Orthorhombic NbW2MoSe8 from first principles

The starting structure is that of WSe2 (P6_3/mmc), with 1/4 of the W replaced by Nb and 1/4 of the W replaced by Mo in one ordered arrangement.

The geometry is from rev-vdW-DF2 (VASP, 450 eV cutoff) under symmetry constraints.

Computing times, on virtual CPUs of a shared server
Method | k-points | One run
rev-vdW-DF2 (VASP) | 10×3×6 | 2.4 min on 8 CPUs
r2SCAN+rVV10 (VASP) | 10×3×6 | 4.1 min on 16 CPUs
One run is the wall time to compute the 12-atom cell from scratch, at fixed geometry with those k-points, plus any analysis of its bands, orbitals and charges, which differs between methods.

The density of states is a broadened average over interpolated bands, and can be 20% or more from the value at the Fermi level itself. The orbitals' densities at the program's own Fermi level add up to more than the rev-vdW-DF2 density of states. Two such values in three are over 10% too low, and some by half. The k-mesh alone can make changes of about 3% in the density of states, so its trend here is hardly resolved. A review of the runs doubts the density of states, as the average over energy may be far from the value at the Fermi level itself, and can even change the other way.

The crystal is orthorhombic (Pmm2). Its primitive cell in extended XYZ format, in Å:
12
Lattice="0 3.342 0 0 0 12.9248 5.7882 0 0" pbc="T T T"
Se 0.983 1.671 8.122
Se 4.824 1.671 1.665
Se 0.983 1.671 4.803
Se 4.824 1.671 11.26
Se 3.841 0 8.192
Se 1.929 0 1.668
Se 3.841 0 4.733
Se 1.929 0 11.256
Nb 4.771 1.671 6.462
Mo 0.971 1.671 0
W 1.98 0 6.462
W 3.852 0 0

Method | Formation energy (eV/atom) | Volume per atom (Å³) | Density of states within 0.4 eV of E_F (states/eV per atom)
rev-vdW-DF2 | −0.660 | 20.83 | 0.27

It has no band gap in rev-vdW-DF2, and the states at the Fermi level are mainly W d, Nb d and Se p. The tight-binding model GFN1-xTB disagrees on the volume per atom, giving 18.65 Å³.